Relaxed structures: MoTe2

The amount of Al in a sheet of MoTe2 was varied, by putting it in place of one Mo atom in cells of 48, 27 and 12 atoms. In each cell the atoms and the in-plane lattice relaxed.

A sheet of MoTe2, relaxed in optB86b-vdW (VASP):
3
Lattice="-1.7622 3.0522 0 -1.7622 -3.0522 0 0 0 16.6426" pbc="T T F"
Te 0 0 6.508
Mo -1.762 -1.017 8.322
Te 0 0 10.136

A sheet of MoTe2, relaxed in MS0 (VASP):
3
Lattice="-1.7484 3.0283 0 -1.7484 -3.0283 0 0 0 16.6426" pbc="T T F"
Te 0 0 6.523
Mo -1.748 -1.009 8.322
Te 0 0 10.121

A sheet of MoTe2, relaxed in LAK (VASP):
3
Lattice="-1.8027 3.1224 0 -1.8027 -3.1224 0 0 0 16.6426" pbc="T T F"
Te 0 0 6.517
Mo -1.803 -1.041 8.322
Te 0 0 10.127

A sheet of MoTe2, relaxed in HISS (our DFT code):
3
Lattice="-1.7519 3.0343 0 -1.7519 -3.0343 0 0 0 16.6426" pbc="T T F"
Te 0 0 6.547
Mo -1.752 -1.011 8.322
Te 0 0 10.097

Al substituting for Mo in a sheet of MoTe2, 6.25% Al, spin-polarized, relaxed in r2SCAN (our DFT code):
48
Lattice="-7.1653 12.4107 0 -7.1653 -12.4107 0 0 0 16.6426" pbc="T T F"
Te -7.161 -6.208 6.546
Te -8.957 -3.097 6.546
Te -5.366 -3.098 6.548
Te -10.708 0.015 6.492
Te -7.205 0.015 6.492
Te -12.506 3.13 6.492
Te -5.407 3.13 6.492
Te -1.791 3.094 6.548
Te -10.755 6.163 6.492
Te -7.158 6.163 6.492
Te -3.587 6.203 6.546
Te -5.382 9.312 6.548
Te -14.248 0.048 6.567
Te -3.665 0.048 6.567
Te -8.957 3.103 6.577
Te -8.957 9.213 6.567
Mo -7.074 -10.226 8.322
Mo -5.345 -7.256 8.322
Mo -8.957 -7.243 8.322
Mo -3.637 -4.274 8.322
Mo -10.751 -4.135 8.322
Mo -7.163 -4.135 8.322
Mo -12.393 -1.013 8.322
Mo -8.957 -1.001 8.322
Mo -5.52 -1.013 8.322
Al -1.791 -1.034 8.322
Mo -10.782 2.049 8.322
Mo -7.131 2.049 8.322
Mo -3.674 2.184 8.322
Mo -8.957 5.21 8.322
Mo -5.403 5.154 8.322
Mo -7.111 8.137 8.322
Te -7.161 -6.208 10.098
Te -8.957 -3.097 10.098
Te -5.366 -3.098 10.096
Te -14.248 0.048 10.076
Te -3.665 0.048 10.076
Te -8.957 3.103 10.066
Te -1.791 3.094 10.096
Te -3.587 6.203 10.098
Te -8.957 9.213 10.076
Te -5.382 9.312 10.096
Te -10.708 0.015 10.152
Te -7.205 0.015 10.152
Te -12.506 3.13 10.152
Te -5.407 3.13 10.152
Te -10.755 6.163 10.152
Te -7.158 6.163 10.152

Al substituting for Mo in a sheet of MoTe2, 6.25% Al, spin-polarized, relaxed in PBEsol (our DFT code):
48
Lattice="-7.0156 12.1514 0 -7.0156 -12.1514 0 0 0 16.6426" pbc="T T F"
Te -7.008 -6.08 6.535
Te -8.77 -3.029 6.535
Te -5.254 -3.033 6.523
Te -10.487 0.012 6.472
Te -7.052 0.012 6.472
Te -1.754 3.029 6.523
Te -12.249 3.063 6.472
Te -5.29 3.063 6.472
Te -10.531 6.038 6.472
Te -7.008 6.038 6.472
Te -3.515 6.071 6.535
Te -5.27 9.118 6.523
Te -13.947 0.049 6.565
Te -3.592 0.049 6.565
Te -8.77 3.038 6.577
Te -8.77 9.016 6.565
Mo -6.936 -9.994 8.322
Mo -8.77 -7.099 8.322
Mo -5.224 -7.11 8.322
Mo -3.583 -4.186 8.322
Mo -10.532 -4.045 8.322
Mo -7.007 -4.045 8.322
Mo -12.123 -1.01 8.322
Mo -8.77 -0.969 8.322
Mo -5.416 -1.01 8.322
Al -1.754 -1.013 8.322
Mo -10.573 1.997 8.322
Mo -6.967 1.997 8.322
Mo -3.587 2.158 8.322
Mo -5.3 5.041 8.322
Mo -8.77 5.12 8.322
Mo -6.941 7.966 8.322
Te -7.008 -6.08 10.109
Te -8.77 -3.029 10.109
Te -5.254 -3.033 10.121
Te -13.947 0.049 10.079
Te -3.592 0.049 10.079
Te -8.77 3.038 10.067
Te -1.754 3.029 10.121
Te -3.515 6.071 10.109
Te -8.77 9.016 10.079
Te -5.27 9.118 10.121
Te -10.487 0.012 10.172
Te -7.052 0.012 10.172
Te -12.249 3.063 10.172
Te -5.29 3.063 10.172
Te -10.531 6.038 10.172
Te -7.008 6.038 10.172

Al substituting for Mo in a sheet of MoTe2, 6.25% Al, spin-polarized, relaxed in HSE06 (our DFT code):
48
Lattice="-7.0716 12.2483 0 -7.0716 -12.2483 0 0 0 16.6426" pbc="T T F"
Te -10.568 0.017 6.488
Te -7.111 0.017 6.488
Te -12.341 3.088 6.488
Te -5.338 3.088 6.488
Te -10.613 6.082 6.488
Te -7.066 6.082 6.488
Te -7.063 -6.129 6.551
Te -8.839 -3.052 6.551
Te -5.299 -3.059 6.551
Te -14.054 0.052 6.576
Te -3.625 0.052 6.576
Te -8.839 3.062 6.59
Te -1.768 3.056 6.551
Te -3.544 6.119 6.551
Te -8.839 9.083 6.576
Te -5.309 9.189 6.551
Mo -6.976 -10.08 8.322
Mo -5.264 -7.168 8.322
Mo -8.839 -7.146 8.322
Mo -3.598 -4.229 8.322
Mo -10.609 -4.082 8.322
Mo -7.07 -4.082 8.322
Mo -12.217 -1.001 8.322
Mo -8.839 -0.975 8.322
Mo -5.462 -1.001 8.322
Al -1.768 -1.021 8.322
Mo -10.651 2.016 8.322
Mo -7.028 2.016 8.322
Mo -3.632 2.169 8.322
Mo -5.343 5.081 8.322
Mo -8.839 5.153 8.322
Mo -7.009 8.019 8.322
Te -7.063 -6.129 10.093
Te -8.839 -3.052 10.093
Te -5.299 -3.059 10.093
Te -14.054 0.052 10.067
Te -3.625 0.052 10.067
Te -8.839 3.062 10.054
Te -1.768 3.056 10.093
Te -3.544 6.119 10.093
Te -8.839 9.083 10.067
Te -5.309 9.189 10.093
Te -10.568 0.017 10.156
Te -7.111 0.017 10.156
Te -12.341 3.088 10.156
Te -5.338 3.088 10.156
Te -10.613 6.082 10.156
Te -7.066 6.082 10.156

Al substituting for Mo in a sheet of MoTe2, 11.1% Al, spin-polarized, relaxed in r2SCAN (our DFT code):
27
Lattice="-5.3923 9.3397 0 -5.3923 -9.3397 0 0 0 16.6426" pbc="T T F"
Te -7.19 0.034 6.459
Te -8.957 3.096 6.459
Te -5.422 3.096 6.459
Te -5.383 -3.108 6.559
Te -10.708 0.044 6.584
Te -3.672 0.044 6.584
Te -1.797 3.103 6.559
Te -7.19 6.138 6.584
Te -3.604 6.232 6.559
Mo -5.291 -7.146 8.322
Mo -3.646 -4.298 8.322
Mo -7.19 -4.151 8.322
Mo -8.834 -1.009 8.322
Mo -5.545 -1.009 8.322
Al -1.797 -1.038 8.322
Mo -7.19 2.075 8.322
Mo -3.696 2.193 8.322
Mo -5.341 5.042 8.322
Te -5.383 -3.108 10.084
Te -10.708 0.044 10.06
Te -3.672 0.044 10.06
Te -1.797 3.103 10.084
Te -7.19 6.138 10.06
Te -3.604 6.232 10.084
Te -7.19 0.034 10.185
Te -8.957 3.096 10.185
Te -5.422 3.096 10.185

Al substituting for Mo in a sheet of MoTe2, 11.1% Al, spin-polarized, relaxed in PBEsol (our DFT code):
27
Lattice="-5.2772 9.1404 0 -5.2772 -9.1404 0 0 0 16.6426" pbc="T T F"
Te -7.036 0.032 6.443
Te -8.767 3.031 6.443
Te -5.305 3.031 6.443
Te -5.267 -3.041 6.539
Te -1.759 3.035 6.539
Te -3.528 6.099 6.539
Te -10.479 0.043 6.569
Te -3.593 0.043 6.569
Te -7.036 6.007 6.569
Mo -5.185 -6.987 8.322
Mo -3.578 -4.204 8.322
Mo -7.036 -4.062 8.322
Mo -8.643 -0.997 8.322
Mo -5.43 -0.997 8.322
Al -1.759 -1.016 8.322
Mo -7.036 2.031 8.322
Mo -3.611 2.154 8.322
Mo -5.217 4.936 8.322
Te -5.267 -3.041 10.105
Te -10.479 0.043 10.074
Te -3.593 0.043 10.074
Te -1.759 3.035 10.105
Te -7.036 6.007 10.074
Te -3.528 6.099 10.105
Te -7.036 0.032 10.201
Te -8.767 3.031 10.201
Te -5.305 3.031 10.201

Al substituting for Mo in a sheet of MoTe2, 25% Al, spin-polarized, relaxed in r2SCAN (our DFT code):
12
Lattice="-3.6607 6.3405 0 -3.6607 -6.3405 0 0 0 16.6426" pbc="T T F"
Te -7.291 0.017 6.521
Te -3.691 0.017 6.521
Te -5.491 3.135 6.521
Te -1.83 3.17 6.61
Mo -3.607 -4.258 8.322
Al -1.83 -1.057 8.322
Mo -5.491 -0.995 8.322
Mo -3.714 2.083 8.322
Te -1.83 3.17 10.034
Te -7.291 0.017 10.122
Te -3.691 0.017 10.122
Te -5.491 3.135 10.122

Al substituting for Mo in a sheet of MoTe2, 25% Al, spin-polarized, relaxed in PBEsol (our DFT code) (doubtful):
12
Lattice="-3.5706 6.1845 0 -3.5706 -6.1845 0 0 0 16.6426" pbc="T T F"
Te -7.106 0.021 6.53
Te -3.606 0.021 6.53
Te -5.356 3.051 6.53
Te -1.785 3.092 6.545
Mo -3.577 -4.119 8.322
Mo -5.356 -1.038 8.322
Al -1.785 -1.031 8.322
Mo -3.564 2.065 8.322
Te -7.106 0.021 10.114
Te -3.606 0.021 10.114
Te -5.356 3.051 10.114
Te -1.785 3.092 10.099

Al substituting for Mo in a sheet of MoTe2, 25% Al, spin-polarized, relaxed in optB86b-vdW (VASP) (doubtful):
12
Lattice="-3.6139 6.2594 0 -3.6139 -6.2594 0 0 0 16.6426" pbc="T T F"
Te -7.193 0.02 6.525
Te -3.649 0.02 6.525
Te -5.421 3.09 6.525
Te -1.807 3.13 6.537
Mo -3.619 -4.17 8.322
Mo -5.421 -1.049 8.322
Al -1.807 -1.043 8.322
Mo -3.609 2.09 8.322
Te -7.193 0.02 10.119
Te -3.649 0.02 10.119
Te -5.421 3.09 10.119
Te -1.807 3.13 10.107

Al substituting for Mo in a sheet of MoTe2, 25% Al, spin-polarized, relaxed in MS0 (VASP) (doubtful):
12
Lattice="-3.5875 6.2138 0 -3.5875 -6.2138 0 0 0 16.6426" pbc="T T F"
Te -7.132 0.025 6.519
Te -3.631 0.025 6.519
Te -5.381 3.057 6.519
Te -1.794 3.107 6.589
Mo -3.559 -4.159 8.322
Mo -5.381 -1.002 8.322
Al -1.794 -1.036 8.322
Mo -3.617 2.055 8.322
Te -7.132 0.025 10.125
Te -3.631 0.025 10.125
Te -5.381 3.057 10.125
Te -1.794 3.107 10.055
